Crystal record: La2Pd2Ag (Cmmm)

This crystal was modelled from La2Ni2Ag (Cmmm) by replacing Ni by Pd.

Structure relaxed by PBEsol in the program VASP. Relaxed separately: the machine-learned potential MACE-MPA-0.

Computing times, on virtual CPUs of a shared Intel Xeon server
Method | k-points | One run
PBEsol (VASP) | 11×11×11 | 97 s on 4 CPUs
MACE-MPA-0 | n/a | under 1 s on 1 CPU
One run is the wall time to compute the 5-atom cell from scratch, at fixed geometry with those k-points, plus any analysis of its bands, orbitals and charges, which differs between methods.

The density of states is a broadened average over interpolated bands, and can be 20% or more from the value at the Fermi level itself.

The crystal is orthorhombic (Cmmm). Its primitive cell in extended XYZ format, in Å:
5
Lattice="2.0734 -7.3558 0 2.0734 7.3558 0 0 0 3.8563" pbc="T T T"
Pd 2.073 -2.771 1.928
Pd 2.073 2.771 1.928
Ag 2.073 0 1.928
La 2.073 -5.435 0
La 2.073 5.435 0

Formation energy (eV/atom): PBEsol gives −0.627, MACE-MPA-0 gives −0.713
Volume per atom (Å³): PBEsol gives 23.53, MACE-MPA-0 gives 25.12
Bulk modulus (GPa): MACE-MPA-0 gives 57
Density of states at E_F (states/eV per atom): PBEsol gives 0.69

It has no band gap in PBEsol.

At 0 K, MACE-MPA-0 finds no imaginary vibration in a supercell of 80 atoms.